Relaxed structures: CsRbSb2S4

Films of CsRbSb2S4 with (100) faces were cut to different thicknesses. Each has the bulk's composition, and bare surfaces. Indices refer to the conventional cell of the ordered crystal (C2). The in-plane lattice was held at the bulk's, and all atoms relaxed.

The (100) surface of CsRbSb2S4 (C2), 7.9 Å film, relaxed in HSE06:
16
Lattice="6.892 0 0 0 10.4393 0 0 0 20.0439" pbc="T T F"
S 4.278 1.046 7.307
S 0.82 1.819 7.272
Cs 2.843 4.635 7.713
Rb 6.243 8.917 8.032
Sb 5.739 2.287 8.844
Sb 2.301 0.722 8.898
S 0.296 5.975 9.579
S 3.735 7.61 9.667
S 3.152 2.39 10.377
S 6.591 0.755 10.465
Sb 4.587 5.942 11.146
Sb 1.149 7.506 11.2
Rb 0.645 3.698 12.012
Cs 4.044 9.854 12.331
S 2.609 6.266 12.737
S 6.068 7.039 12.772

The (100) surface of CsRbSb2S4 (C2), 7.9 Å film, relaxed in PBEsol:
16
Lattice="6.8518 0 0 0 10.0492 0 0 0 20.0439" pbc="T T F"
S 0.779 1.727 7.334
S 4.216 1.044 7.362
Cs 2.802 4.433 7.702
Rb 6.183 8.603 7.987
Sb 5.662 2.256 8.944
Sb 2.245 0.645 8.992
S 0.253 5.707 9.515
S 3.674 7.363 9.593
S 6.594 0.682 10.529
S 3.174 2.338 10.451
Sb 4.603 5.67 11.052
Sb 1.185 7.281 11.1
Rb 0.664 3.578 12.056
Cs 4.045 9.457 12.342
S 2.631 6.069 12.682
S 6.069 6.751 12.71

The (100) surface of CsRbSb2S4 (C2), 7.9 Å film, relaxed in r2SCAN:
16
Lattice="6.8886 0 0 0 10.266 0 0 0 20.0439" pbc="T T F"
S 4.27 1.039 7.311
S 0.812 1.776 7.278
Cs 2.871 4.57 7.662
Rb 6.268 8.764 7.991
Sb 2.299 0.689 8.923
Sb 5.735 2.269 8.873
S 0.301 5.844 9.554
S 3.739 7.513 9.645
S 3.145 2.38 10.399
S 6.584 0.711 10.49
Sb 4.585 5.822 11.121
Sb 1.149 7.402 11.17
Rb 0.616 3.631 12.053
Cs 4.013 9.703 12.382
S 2.614 6.172 12.732
S 6.072 6.909 12.766

The (100) surface of CsRbSb2S4 (C2), 11.8 Å film, relaxed in HSE06:
24
Lattice="6.892 0 0 0 10.4393 0 0 0 23.9861" pbc="T T F"
S 1.262 1.987 6.55
S 4.711 0.786 6.649
Cs 2.377 4.967 7.944
Sb 6.051 2.268 8.024
Sb 2.59 0.738 8.162
Rb 5.844 8.624 8.369
S 3.521 2.373 9.645
S 0.105 0.855 9.714
S 6.885 6.059 10.445
S 3.437 7.366 10.449
Cs 4.592 0.033 11.993
Rb 1.146 3.099 11.993
Sb 4.592 5.895 11.993
Sb 1.146 7.524 11.993
S 2.299 6.059 13.541
S 5.747 7.366 13.537
S 2.186 0.855 14.272
S 5.663 2.373 14.341
Rb 3.34 8.624 15.617
Sb 6.593 0.738 15.824
Sb 3.133 2.268 15.962
Cs 6.807 4.967 16.042
S 4.472 0.786 17.337
S 1.029 1.987 17.436

The (100) surface of CsRbSb2S4 (C2), 11.8 Å film, relaxed in PBEsol:
24
Lattice="6.8518 0 0 0 10.0492 0 0 0 23.9861" pbc="T T F"
S 4.712 0.832 6.739
S 1.279 1.854 6.659
Cs 2.323 4.806 7.97
Sb 6.05 2.226 8.204
Sb 2.619 0.695 8.323
Rb 5.781 8.276 8.379
S 0.187 0.737 9.846
S 3.588 2.387 9.769
S 6.831 5.807 10.426
S 3.402 7.079 10.432
Rb 1.139 3.032 11.993
Sb 4.565 5.597 11.993
Sb 1.139 7.282 11.993
Cs 4.565 10.024 11.993
S 2.299 5.807 13.56
S 5.728 7.079 13.554
S 2.091 0.737 14.14
S 5.542 2.387 14.217
Rb 3.348 8.276 15.607
Sb 6.511 0.695 15.663
Sb 3.079 2.226 15.782
Cs 6.807 4.806 16.016
S 4.417 0.832 17.247
S 0.999 1.854 17.327

The (100) surface of CsRbSb2S4 (C2), 11.8 Å film, relaxed in r2SCAN:
24
Lattice="6.8886 0 0 0 10.266 0 0 0 23.9861" pbc="T T F"
S 1.299 1.895 6.575
S 4.746 0.828 6.667
Cs 2.382 4.922 7.887
Sb 6.1 2.262 8.086
Sb 2.643 0.714 8.233
Rb 5.842 8.459 8.352
S 3.57 2.397 9.689
S 0.158 0.809 9.765
S 6.884 5.941 10.429
S 3.436 7.219 10.437
Rb 1.145 3.089 11.993
Sb 4.589 5.736 11.993
Sb 1.145 7.415 11.993
Cs 4.589 10.256 11.993
S 5.743 7.219 13.549
S 2.295 5.941 13.557
S 2.132 0.809 14.221
S 5.609 2.397 14.297
Rb 3.337 8.459 15.634
Sb 6.536 0.714 15.753
Sb 3.079 2.262 15.9
Cs 6.797 4.922 16.099
S 4.433 0.828 17.319
S 0.991 1.895 17.411

The (100) surface of CsRbSb2S4 (C2), 15.8 Å film, relaxed in HSE06:
32
Lattice="6.892 0 0 0 10.4393 0 0 0 27.9282" pbc="T T F"
S 1.052 1.909 6.831
S 4.512 0.901 6.909
Cs 2.643 4.863 7.783
Rb 6.099 8.702 8.194
Sb 5.912 2.287 8.356
Sb 2.46 0.738 8.45
S 3.328 2.408 9.924
S 6.787 0.811 10.019
S 0.195 5.983 10.079
S 3.641 7.449 10.052
Sb 4.668 5.917 11.588
Sb 1.206 7.524 11.625
Rb 0.947 3.173 12.103
Cs 4.268 10.335 12.154
S 5.941 7.306 13.147
S 2.513 6.155 13.157
S 2.074 0.936 14.771
S 5.538 2.086 14.781
Cs 0.319 5.116 15.774
Rb 3.64 8.393 15.825
Sb 6.811 0.698 16.34
Sb 3.381 2.304 16.303
S 4.392 0.763 17.85
S 0.946 2.23 17.876
S 4.693 6.03 17.909
S 1.259 7.628 18.004
Sb 2.127 5.958 19.478
Sb 5.567 7.506 19.572
Rb 5.381 3.483 19.734
Cs 1.944 10.083 20.145
S 0.075 6.12 21.019
S 3.535 7.129 21.098

The (100) surface of CsRbSb2S4 (C2), 15.8 Å film, relaxed in PBEsol:
32
Lattice="6.8518 0 0 0 10.0492 0 0 0 27.9282" pbc="T T F"
S 0.948 1.73 7.104
S 4.396 1.017 7.159
Cs 2.65 4.595 7.786
Rb 6.072 8.445 8.176
Sb 5.827 2.265 8.711
Sb 2.4 0.691 8.781
S 0.169 5.683 9.975
S 3.587 7.224 9.954
S 3.308 2.438 10.203
S 6.742 0.681 10.299
Sb 4.611 5.633 11.474
Sb 1.175 7.281 11.506
Rb 0.863 3.118 12.244
Cs 4.155 9.868 12.262
S 2.521 5.987 13.097
S 5.926 6.95 13.087
S 2.039 0.962 14.832
S 5.486 1.925 14.841
Cs 0.406 4.843 15.666
Rb 3.698 8.143 15.684
Sb 3.386 2.256 16.422
Sb 6.801 0.608 16.454
S 4.67 5.706 17.629
S 1.252 7.463 17.725
S 4.392 0.659 17.953
S 0.973 2.199 17.974
Sb 2.16 5.715 19.147
Sb 5.585 7.29 19.217
Rb 5.34 3.421 19.752
Cs 1.91 9.619 20.142
S 0.165 6.041 20.769
S 3.612 6.754 20.824

The (100) surface of CsRbSb2S4 (C2), 15.8 Å film, relaxed in r2SCAN:
32
Lattice="6.8886 0 0 0 10.266 0 0 0 27.9282" pbc="T T F"
S 4.45 0.973 7.033
S 0.986 1.783 6.962
Cs 2.715 4.727 7.696
Rb 6.183 8.606 8.129
Sb 5.888 2.283 8.537
Sb 2.442 0.71 8.627
S 0.25 5.844 9.986
S 3.696 7.341 9.953
S 3.288 2.438 10.067
S 6.745 0.755 10.179
Sb 4.693 5.783 11.497
Sb 1.231 7.422 11.529
Rb 0.864 3.182 12.191
Cs 4.169 10.103 12.223
S 2.576 6.103 13.099
S 6 7.14 13.087
S 2.009 0.97 14.83
S 5.474 2.007 14.842
Cs 0.416 4.97 15.705
Rb 3.721 8.315 15.737
Sb 6.781 0.65 16.431
Sb 3.354 2.289 16.4
S 4.729 5.888 17.749
S 4.335 0.711 17.943
S 1.297 7.571 17.861
S 0.889 2.208 17.975
Sb 2.143 5.843 19.301
Sb 5.585 7.416 19.391
Rb 5.291 3.473 19.799
Cs 1.87 9.86 20.232
S 0.135 6.106 20.896
S 3.599 6.916 20.966

The (100) surface of CsRbSb2S4 (C2), 19.7 Å film, relaxed in HSE06:
40
Lattice="6.892 0 0 0 10.4393 0 0 0 31.8703" pbc="T T F"
S 1.177 1.949 6.597
S 4.632 0.801 6.701
Cs 2.49 4.931 7.816
Sb 5.985 2.274 8.087
Sb 2.529 0.727 8.216
Rb 5.996 8.638 8.259
S 3.451 2.374 9.69
S 0.026 0.866 9.784
S 3.558 7.367 10.228
S 0.114 6.027 10.279
Sb 4.672 5.908 11.787
Sb 1.207 7.525 11.833
Rb 1.128 3.127 11.995
Cs 4.47 10.377 11.976
S 5.857 7.384 13.323
S 2.424 6.099 13.366
S 2.275 0.856 14.432
S 5.735 2.213 14.407
Sb 6.888 0.737 15.935
Sb 3.442 2.343 15.935
Cs 6.888 5.186 15.935
Rb 3.442 8.34 15.935
S 4.608 0.856 17.438
S 1.149 2.213 17.463
S 4.459 6.099 18.504
S 1.027 7.384 18.548
Rb 5.756 3.127 19.876
Cs 2.413 10.377 19.894
Sb 5.677 7.525 20.038
Sb 2.211 5.908 20.083
S 6.769 6.027 21.592
S 3.325 7.367 21.642
S 6.857 0.866 22.087
S 3.432 2.374 22.18
Rb 0.887 8.638 23.611
Sb 4.354 0.727 23.654
Sb 0.898 2.274 23.784
Cs 4.393 4.931 24.054
S 2.251 0.801 25.169
S 5.706 1.949 25.273

The (100) surface of CsRbSb2S4 (C2), 19.7 Å film, relaxed in PBEsol:
40
Lattice="6.8518 0 0 0 10.0492 0 0 0 31.8703" pbc="T T F"
S 1.13 1.78 6.814
S 4.573 0.884 6.898
Cs 2.415 4.735 7.868
Rb 5.907 8.318 8.31
Sb 5.942 2.244 8.383
Sb 2.513 0.687 8.496
S 3.471 2.413 9.917
S 0.062 0.742 10.022
S 3.462 7.105 10.225
S 0.05 5.747 10.272
Sb 4.576 5.614 11.792
Sb 1.143 7.282 11.822
Rb 1.086 3.06 12.109
Cs 4.392 9.933 12.057
S 2.386 5.896 13.405
S 5.788 7.066 13.356
S 2.243 0.824 14.42
S 5.679 2.136 14.388
Sb 6.847 0.665 15.935
Sb 3.421 2.313 15.935
Cs 6.847 5 15.935
Rb 3.421 8.026 15.935
S 4.6 0.824 17.45
S 1.164 2.136 17.482
S 4.456 5.896 18.465
S 1.055 7.066 18.514
Rb 5.757 3.06 19.761
Cs 2.451 9.933 19.813
Sb 5.699 7.282 20.049
Sb 2.267 5.614 20.078
S 6.793 5.747 21.599
S 3.381 7.105 21.645
S 6.781 0.742 21.848
S 3.372 2.413 21.953
Sb 4.33 0.687 23.375
Sb 0.901 2.244 23.487
Rb 0.936 8.318 23.56
Cs 4.428 4.735 24.002
S 2.27 0.884 24.972
S 5.713 1.78 25.057

The (100) surface of CsRbSb2S4 (C2), 19.7 Å film, relaxed in r2SCAN:
40
Lattice="6.8886 0 0 0 10.266 0 0 0 31.8703" pbc="T T F"
S 1.189 1.83 6.643
S 4.648 0.853 6.748
Cs 2.496 4.863 7.722
Sb 6.023 2.276 8.178
Rb 6.035 8.494 8.23
Sb 2.573 0.709 8.316
S 3.484 2.424 9.745
S 0.062 0.83 9.867
S 0.136 5.893 10.239
S 3.574 7.219 10.175
Sb 4.678 5.756 11.754
Sb 1.215 7.421 11.795
Rb 1.129 3.115 12.038
Cs 4.425 10.17 11.97
S 5.871 7.244 13.3
S 2.447 6.017 13.361
S 2.268 0.845 14.421
S 5.727 2.162 14.39
Sb 6.884 0.685 15.935
Sb 3.44 2.336 15.935
Cs 6.884 5.108 15.935
Rb 3.44 8.205 15.935
S 4.612 0.845 17.449
S 1.153 2.162 17.481
S 4.433 6.017 18.509
S 1.008 7.244 18.571
Rb 5.75 3.115 19.833
Cs 2.455 10.17 19.9
Sb 2.201 5.756 20.116
Sb 5.665 7.421 20.076
S 6.743 5.893 21.632
S 3.306 7.219 21.695
S 6.818 0.83 22.003
S 3.396 2.424 22.125
Sb 4.307 0.709 23.554
Rb 0.845 8.494 23.64
Sb 0.857 2.276 23.692
Cs 4.383 4.863 24.148
S 2.232 0.853 25.123
S 5.691 1.83 25.227
